Computed properties of SrMg2Ag2Sn2 (R-3m)

The starting structure is a calculated one from the Alexandria database (agm004549347).

Method
The geometry is from r2SCAN (our DFT code, 500 eV cutoff) under symmetry constraints. Values from PBEsol (our DFT code) and the machine-learned potential MACE-MPA-0 follow a separate relaxation.

Computing times, on virtual CPUs of a shared AMD EPYC server
Method | k-points | One run
r2SCAN (our DFT code) | 9×9×9 | 79 s on 1 CPU
r2SCAN (VASP) | 9×9×9 | not given
PBEsol (our DFT code) | 9×9×9 | 54 s on 1 CPU
SCAN+rVV10 (VASP) | 9×9×9 | not given
r2SCAN+D3(BJ) (our DFT code) | 9×9×9 | 70 s on 1 CPU
HSE06 (our DFT code) | 9×9×9 | 1.8 min on 16 CPUs
MACE-MPA-0 | n/a | under 1 s on 1 CPU
One run is the wall time to compute the 7-atom cell from scratch, at fixed geometry with those k-points, plus any analysis of its bands, orbitals and charges, which differs between methods.

The density of states is a broadened average over interpolated bands, and can be 20% or more from the value at the Fermi level itself.

Structure
Trigonal, R-3m (No. 166, hexagonal axes), with a = 4.734 Å, c = 26.380 Å
Mg 6c (0, 0, 0.1376)
Sr 3a (0, 0, 0)
Ag 6c (0, 0, 0.4394)
Sn 6c (0, 0, 0.2523)

Stability
At 0 K, PBEsol finds no imaginary vibration at the zone centre.

Properties
Property | r2SCAN | PBEsol | MACE-MPA-0
Formation energy (eV/atom) | −0.389 | −0.391 | −0.362
Volume per atom (Å³) | 24.38 | 23.57 | 24.78
Bulk modulus (GPa) | n/a | 49 | 38
Density of states at E_F (states/eV per atom) | 0.22 | 0.25 | n/a
Shear modulus (GPa) | n/a | 27 | 18
Debye temperature from elasticity (K) | n/a | 245 | 202
Highest phonon at Γ (cm⁻¹) | n/a | 242 | 214

It has no band gap in r2SCAN. It has none in HSE06 either.